Relaxed structures: InGaMgO4

Biaxial strain was applied to InGaMgO4 in the (0001) plane. Positive strain is tensile. The atoms and the rest of the lattice relaxed, so that the only stress is the imposed one.

InGaMgO4 (R3m), -1.6% biaxial strain in the (0001) plane, relaxed in r2SCAN (VASP):
{"group": "R3m", "cell": {"a": 3.289, "c": 25.657}, "sites": [["Ga", "3a", 0, 0, 0.2123], ["In", "3a", 0, 0, 0.998], ["Mg", "3a", 0, 0, 0.7836], ["O", "3a", 0, 0, 0.1354], ["O", "3a", 0, 0, 0.2881], ["O", "3a", 0, 0, 0.7063], ["O", "3a", 0, 0, 0.8763]]}

InGaMgO4 (R3m), -1.6% biaxial strain in the (0001) plane, relaxed in PBEsol (Quantum ESPRESSO):
{"group": "R3m", "cell": {"a": 3.291, "c": 25.66}, "sites": [["Ga", "3a", 0, 0, 0.2124], ["In", "3a", 0, 0, 0.9977], ["Mg", "3a", 0, 0, 0.7836], ["O", "3a", 0, 0, 0.1357], ["O", "3a", 0, 0, 0.2881], ["O", "3a", 0, 0, 0.706], ["O", "3a", 0, 0, 0.8765]]}

InGaMgO4 (R3m), -1.6% biaxial strain in the (0001) plane, relaxed in LDA (VASP):
{"group": "R3m", "cell": {"a": 3.261, "c": 25.441}, "sites": [["Ga", "3a", 0, 0, 0.2123], ["In", "3a", 0, 0, 0.9979], ["Mg", "3a", 0, 0, 0.7836], ["O", "3a", 0, 0, 0.1356], ["O", "3a", 0, 0, 0.2881], ["O", "3a", 0, 0, 0.7061], ["O", "3a", 0, 0, 0.8763]]}

InGaMgO4 (R3m), -1.6% biaxial strain in the (0001) plane, relaxed in revTPSS (VASP):
{"group": "R3m", "cell": {"a": 3.311, "c": 25.774}, "sites": [["Ga", "3a", 0, 0, 0.2122], ["In", "3a", 0, 0, 0.9978], ["Mg", "3a", 0, 0, 0.7839], ["O", "3a", 0, 0, 0.1356], ["O", "3a", 0, 0, 0.2879], ["O", "3a", 0, 0, 0.7064], ["O", "3a", 0, 0, 0.8763]]}

InGaMgO4 (R3m), -1.6% biaxial strain in the (0001) plane, relaxed in optB88-vdW (CP2K):
{"group": "R3m", "cell": {"a": 3.342, "c": 26.011}, "sites": [["Ga", "3a", 0, 0, 0.2123], ["In", "3a", 0, 0, 0.9979], ["Mg", "3a", 0, 0, 0.7838], ["O", "3a", 0, 0, 0.1356], ["O", "3a", 0, 0, 0.2881], ["O", "3a", 0, 0, 0.7062], ["O", "3a", 0, 0, 0.8761]]}

InGaMgO4 (R3m), -0.8% biaxial strain in the (0001) plane, relaxed in r2SCAN (VASP):
{"group": "R3m", "cell": {"a": 3.316, "c": 25.463}, "sites": [["Ga", "3a", 0, 0, 0.2122], ["In", "3a", 0, 0, 0.9982], ["Mg", "3a", 0, 0, 0.7841], ["O", "3a", 0, 0, 0.1351], ["O", "3a", 0, 0, 0.2883], ["O", "3a", 0, 0, 0.7061], ["O", "3a", 0, 0, 0.876]]}

InGaMgO4 (R3m), -0.8% biaxial strain in the (0001) plane, relaxed in PBEsol (Quantum ESPRESSO):
{"group": "R3m", "cell": {"a": 3.318, "c": 25.464}, "sites": [["Ga", "3a", 0, 0, 0.7876], ["In", "3a", 0, 0, 0.0021], ["Mg", "3a", 0, 0, 0.2159], ["O", "3a", 0, 0, 0.1238], ["O", "3a", 0, 0, 0.2942], ["O", "3a", 0, 0, 0.7117], ["O", "3a", 0, 0, 0.8646]]}

InGaMgO4 (R3m), -0.8% biaxial strain in the (0001) plane, relaxed in LDA (VASP):
{"group": "R3m", "cell": {"a": 3.288, "c": 25.242}, "sites": [["Ga", "3a", 0, 0, 0.2123], ["In", "3a", 0, 0, 0.9981], ["Mg", "3a", 0, 0, 0.7841], ["O", "3a", 0, 0, 0.1352], ["O", "3a", 0, 0, 0.2884], ["O", "3a", 0, 0, 0.7059], ["O", "3a", 0, 0, 0.876]]}

InGaMgO4 (R3m), -0.8% biaxial strain in the (0001) plane, relaxed in revTPSS (VASP):
{"group": "R3m", "cell": {"a": 3.338, "c": 25.576}, "sites": [["Ga", "3a", 0, 0, 0.7877], ["In", "3a", 0, 0, 0.002], ["Mg", "3a", 0, 0, 0.2157], ["O", "3a", 0, 0, 0.124], ["O", "3a", 0, 0, 0.2939], ["O", "3a", 0, 0, 0.7119], ["O", "3a", 0, 0, 0.8648]]}

InGaMgO4 (R3m), -0.8% biaxial strain in the (0001) plane, relaxed in optB88-vdW (CP2K):
{"group": "R3m", "cell": {"a": 3.369, "c": 25.823}, "sites": [["Ga", "3a", 0, 0, 0.7877], ["In", "3a", 0, 0, 0.0019], ["Mg", "3a", 0, 0, 0.2157], ["O", "3a", 0, 0, 0.1242], ["O", "3a", 0, 0, 0.294], ["O", "3a", 0, 0, 0.7117], ["O", "3a", 0, 0, 0.8648]]}

InGaMgO4 (R3m), +0.8% biaxial strain in the (0001) plane, relaxed in r2SCAN (VASP):
{"group": "R3m", "cell": {"a": 3.37, "c": 25.095}, "sites": [["Ga", "3a", 0, 0, 0.2122], ["In", "3a", 0, 0, 0.9984], ["Mg", "3a", 0, 0, 0.7849], ["O", "3a", 0, 0, 0.1345], ["O", "3a", 0, 0, 0.2887], ["O", "3a", 0, 0, 0.7056], ["O", "3a", 0, 0, 0.8756]]}

InGaMgO4 (R3m), +0.8% biaxial strain in the (0001) plane, relaxed in PBEsol (Quantum ESPRESSO):
{"group": "R3m", "cell": {"a": 3.371, "c": 25.089}, "sites": [["Ga", "3a", 0, 0, 0.2123], ["In", "3a", 0, 0, 0.9981], ["Mg", "3a", 0, 0, 0.7849], ["O", "3a", 0, 0, 0.1348], ["O", "3a", 0, 0, 0.2888], ["O", "3a", 0, 0, 0.7053], ["O", "3a", 0, 0, 0.8758]]}

InGaMgO4 (R3m), +0.8% biaxial strain in the (0001) plane, relaxed in LDA (VASP):
{"group": "R3m", "cell": {"a": 3.341, "c": 24.861}, "sites": [["Ga", "3a", 0, 0, 0.2123], ["In", "3a", 0, 0, 0.9984], ["Mg", "3a", 0, 0, 0.7849], ["O", "3a", 0, 0, 0.1345], ["O", "3a", 0, 0, 0.2888], ["O", "3a", 0, 0, 0.7055], ["O", "3a", 0, 0, 0.8756]]}

InGaMgO4 (R3m), +0.8% biaxial strain in the (0001) plane, relaxed in revTPSS (VASP):
{"group": "R3m", "cell": {"a": 3.392, "c": 25.186}, "sites": [["Ga", "3a", 0, 0, 0.2123], ["In", "3a", 0, 0, 0.9982], ["Mg", "3a", 0, 0, 0.7851], ["O", "3a", 0, 0, 0.1345], ["O", "3a", 0, 0, 0.2887], ["O", "3a", 0, 0, 0.7056], ["O", "3a", 0, 0, 0.8756]]}

InGaMgO4 (R3m), +0.8% biaxial strain in the (0001) plane, relaxed in optB88-vdW (CP2K):
{"group": "R3m", "cell": {"a": 3.423, "c": 25.448}, "sites": [["Ga", "3a", 0, 0, 0.2123], ["In", "3a", 0, 0, 0.9984], ["Mg", "3a", 0, 0, 0.7854], ["O", "3a", 0, 0, 0.1345], ["O", "3a", 0, 0, 0.2887], ["O", "3a", 0, 0, 0.7056], ["O", "3a", 0, 0, 0.8752]]}

InGaMgO4 (R3m), +1.6% biaxial strain in the (0001) plane, relaxed in r2SCAN (VASP):
{"group": "R3m", "cell": {"a": 3.396, "c": 24.918}, "sites": [["Ga", "3a", 0, 0, 0.2122], ["In", "3a", 0, 0, 0.9985], ["Mg", "3a", 0, 0, 0.7853], ["O", "3a", 0, 0, 0.1342], ["O", "3a", 0, 0, 0.2889], ["O", "3a", 0, 0, 0.7054], ["O", "3a", 0, 0, 0.8755]]}

InGaMgO4 (R3m), +1.6% biaxial strain in the (0001) plane, relaxed in PBEsol (Quantum ESPRESSO):
{"group": "R3m", "cell": {"a": 3.398, "c": 24.908}, "sites": [["Ga", "3a", 0, 0, 0.7877], ["In", "3a", 0, 0, 0.0018], ["Mg", "3a", 0, 0, 0.2147], ["O", "3a", 0, 0, 0.1243], ["O", "3a", 0, 0, 0.2949], ["O", "3a", 0, 0, 0.711], ["O", "3a", 0, 0, 0.8655]]}

InGaMgO4 (R3m), +1.6% biaxial strain in the (0001) plane, relaxed in LDA (VASP):
{"group": "R3m", "cell": {"a": 3.368, "c": 24.678}, "sites": [["Ga", "3a", 0, 0, 0.2123], ["In", "3a", 0, 0, 0.9985], ["Mg", "3a", 0, 0, 0.7852], ["O", "3a", 0, 0, 0.1342], ["O", "3a", 0, 0, 0.2891], ["O", "3a", 0, 0, 0.7052], ["O", "3a", 0, 0, 0.8755]]}

InGaMgO4 (R3m), +1.6% biaxial strain in the (0001) plane, relaxed in revTPSS (VASP):
{"group": "R3m", "cell": {"a": 3.419, "c": 24.995}, "sites": [["Ga", "3a", 0, 0, 0.7878], ["In", "3a", 0, 0, 0.0017], ["Mg", "3a", 0, 0, 0.2146], ["O", "3a", 0, 0, 0.1244], ["O", "3a", 0, 0, 0.2947], ["O", "3a", 0, 0, 0.7111], ["O", "3a", 0, 0, 0.8658]]}

InGaMgO4 (R3m), +1.6% biaxial strain in the (0001) plane, relaxed in optB88-vdW (CP2K):
{"group": "R3m", "cell": {"a": 3.45, "c": 25.274}, "sites": [["Ga", "3a", 0, 0, 0.7877], ["In", "3a", 0, 0, 0.0015], ["Mg", "3a", 0, 0, 0.2144], ["O", "3a", 0, 0, 0.1249], ["O", "3a", 0, 0, 0.2947], ["O", "3a", 0, 0, 0.711], ["O", "3a", 0, 0, 0.8658]]}

InGaMgO4 (R3m), +1.6% biaxial strain in the (0001) plane, other dimensions held, relaxed in r2SCAN (VASP):
{"group": "R3m", "cell": {"a": 3.396, "c": 25.279}, "sites": [["Ga", "3a", 0, 0, 0.2122], ["In", "3a", 0, 0, 0.9982], ["Mg", "3a", 0, 0, 0.785], ["O", "3a", 0, 0, 0.1348], ["O", "3a", 0, 0, 0.2887], ["O", "3a", 0, 0, 0.7054], ["O", "3a", 0, 0, 0.8757]]}

InGaMgO4 (R3m), +1.6% biaxial strain in the (0001) plane, other dimensions held, relaxed in PBEsol (Quantum ESPRESSO):
{"group": "R3m", "cell": {"a": 3.398, "c": 25.277}, "sites": [["Ga", "3a", 0, 0, 0.7876], ["In", "3a", 0, 0, 0.0021], ["Mg", "3a", 0, 0, 0.215], ["O", "3a", 0, 0, 0.1242], ["O", "3a", 0, 0, 0.2949], ["O", "3a", 0, 0, 0.7113], ["O", "3a", 0, 0, 0.8649]]}

InGaMgO4 (R3m), +1.6% biaxial strain in the (0001) plane, other dimensions held, relaxed in LDA (VASP):
{"group": "R3m", "cell": {"a": 3.368, "c": 25.046}, "sites": [["Ga", "3a", 0, 0, 0.2124], ["In", "3a", 0, 0, 0.9982], ["Mg", "3a", 0, 0, 0.785], ["O", "3a", 0, 0, 0.1349], ["O", "3a", 0, 0, 0.2888], ["O", "3a", 0, 0, 0.7052], ["O", "3a", 0, 0, 0.8756]]}

InGaMgO4 (R3m), +1.6% biaxial strain in the (0001) plane, other dimensions held, relaxed in revTPSS (VASP):
{"group": "R3m", "cell": {"a": 3.419, "c": 25.387}, "sites": [["Ga", "3a", 0, 0, 0.7876], ["In", "3a", 0, 0, 0.0021], ["Mg", "3a", 0, 0, 0.2148], ["O", "3a", 0, 0, 0.1243], ["O", "3a", 0, 0, 0.2947], ["O", "3a", 0, 0, 0.7114], ["O", "3a", 0, 0, 0.8651]]}

InGaMgO4 (R3m), +1.6% biaxial strain in the (0001) plane, other dimensions held, relaxed in optB88-vdW (CP2K):
{"group": "R3m", "cell": {"a": 3.45, "c": 25.629}, "sites": [["Ga", "3a", 0, 0, 0.7877], ["In", "3a", 0, 0, 0.0018], ["Mg", "3a", 0, 0, 0.2146], ["O", "3a", 0, 0, 0.1247], ["O", "3a", 0, 0, 0.2947], ["O", "3a", 0, 0, 0.7113], ["O", "3a", 0, 0, 0.8651]]}
